Relaxed structures: Y2Au2Bi

Films of Y2Au2Bi with (100) faces were cut to different thicknesses. Each has the bulk's composition, and bare surfaces. Indices refer to the conventional cell of the ordered crystal (P4/mbm). The in-plane lattice was held at the bulk's, and all atoms relaxed.

Y2Au2Bi (P4/mbm), relaxed in r2SCAN+D3(BJ):
{"group": "P4/mbm", "cell": {"a": 7.859, "c": 3.89}, "sites": [["Au", "4h", 0.1258, 0.3742, 0.5], ["Bi", "2b", 0, 0, 0.5], ["Y", "4g", 0.1686, 0.6686, 0]]}

The (100) surface of Y2Au2Bi (P4/mbm), 3.9 Å film, relaxed in r2SCAN:
5
Lattice="7.9056 0 0 0 3.9171 0 0 0 15.6435" pbc="T T F"
Au 3.953 1.959 6.252
Y 2.269 0 7.821
Y 5.637 0 7.822
Bi 0 1.959 7.822
Au 3.953 1.959 9.391

The (100) surface of Y2Au2Bi (P4/mbm), 3.9 Å film, relaxed in PBEsol:
5
Lattice="7.8512 0 0 0 3.8537 0 0 0 15.6435" pbc="T T F"
Au 3.925 1.927 6.262
Y 2.287 0 7.823
Y 5.565 0 7.821
Bi 0 1.927 7.822
Au 3.927 1.927 9.382

The (100) surface of Y2Au2Bi (P4/mbm), 7.9 Å film, relaxed in r2SCAN:
10
Lattice="7.9056 0 0 0 3.9171 0 0 0 19.5689" pbc="T T F"
Au 3.14 1.959 6.654
Y 5.465 0 6.944
Bi 0.063 1.959 7.501
Y 2.369 0 8.924
Au 4.773 1.959 9.012
Y 6.322 0 10.645
Au 0.82 1.959 10.557
Bi 4.016 1.959 12.068
Y 1.513 0 12.625
Au 7.093 1.959 12.915

The (100) surface of Y2Au2Bi (P4/mbm), 7.9 Å film, relaxed in PBEsol:
10
Lattice="7.8512 0 0 0 3.8537 0 0 0 19.5689" pbc="T T F"
Au 3.039 1.927 6.751
Y 5.375 0 6.906
Bi 0.048 1.927 7.591
Y 2.446 0 9.019
Au 4.794 1.927 8.983
Y 6.372 0 10.55
Au 0.868 1.927 10.586
Bi 3.974 1.927 11.978
Y 1.45 0 12.663
Au 6.965 1.927 12.818

The (100) surface of Y2Au2Bi (P4/mbm), 11.8 Å film, relaxed in r2SCAN+D3(BJ):
15
Lattice="7.8578 0 0 0 3.8918 0 0 0 23.4943" pbc="T T F"
Au 3.152 1.946 6.637
Y 5.481 0 6.821
Bi 0.145 1.946 7.602
Au 4.896 1.946 8.888
Y 2.491 0 8.993
Y 6.52 0 10.461
Au 0.972 1.946 10.715
Bi 3.929 1.946 11.747
Au 6.886 1.946 12.779
Y 1.338 0 13.033
Y 5.366 0 14.501
Au 2.961 1.946 14.606
Bi 7.713 1.946 15.893
Y 2.377 0 16.673
Au 4.706 1.946 16.857
